Trigonal HfTi2SSe5 from first principles

This crystal was derived from HfPt2SSe5 (P3m1; itself made from PtSe2 by substitution) by replacing Pt by Ti.

Structure relaxed by r2SCAN+D3(BJ) in our DFT code. Also run on that structure: LDA (GPAW). Relaxed separately: rVV10 (our DFT code) and vdW-DF3-opt2 (Quantum ESPRESSO).

Computing times, on virtual CPUs of a shared AMD EPYC server
Method | k-points | One run
r2SCAN+D3(BJ) (our DFT code) | 10×10×2 | 57 s on 1 CPU
rVV10 (our DFT code) | 10×10×2 | 49 s on 1 CPU
LDA (GPAW) | 10×10×2 | not given
vdW-DF3-opt2 (Quantum ESPRESSO) | 10×10×2 | not given
r2SCAN+SOC (VASP) | 10×10×2 | not given
r2SCAN+rVV10 (VASP) | 10×10×2 | not given
HISS (our DFT code) | 6×6×1 | 77 s on 2 CPUs
HSE06+D3(BJ) (VASP) | 10×10×2 | not given
One run is the wall time to compute the 9-atom cell from scratch, at fixed geometry with those k-points, plus any analysis of its bands, orbitals and charges, which differs between methods. HSE06+D3(BJ) (VASP) takes its exact exchange from every second k-point along each axis.

The formation energy's elemental references include the S8 molecule. vdW-DF3-opt2 is a nonlocal van der Waals functional of the third generation, whose exchange and kernel were fitted together to molecular dimers. The density of states is a broadened average over interpolated bands, and can be 20% or more from the value at the Fermi level itself.

The crystal is trigonal (P3m1). Its primitive cell in extended XYZ format, in Å:
9
Lattice="3.5952 0 0 -1.7976 3.1135 0 0 0 18.0888" pbc="T T T"
S 0 2.076 13.42
Se 1.798 1.038 4.599
Se 0 2.076 1.559
Se 1.798 1.038 10.602
Se 0 2.076 7.595
Se 1.798 1.038 16.402
Hf 0 0 18.024
Ti 0 0 6.1
Ti 0 0 12.143

Property | r2SCAN+D3(BJ) | rVV10 | LDA | vdW-DF3-opt2
Formation energy (eV/atom) | −1.410 | −1.187 | n/a | −1.257
Volume per atom (Å³) | 22.50 | 23.08 | n/a | 22.01
Bulk modulus (GPa) | n/a | 37 | n/a | n/a
Density of states at E_F (states/eV per atom) | 0.16 | 0.26 | 0.27 | 0.26
Shear modulus (GPa) | n/a | 23 | n/a | n/a
Highest phonon at Γ (cm⁻¹) | 336 | 308 | n/a | n/a

It has no band gap in r2SCAN+D3(BJ), and the states at the Fermi level are mainly Ti d and Se p.

At 0 K, r2SCAN+D3(BJ) finds no imaginary vibration at the zone centre.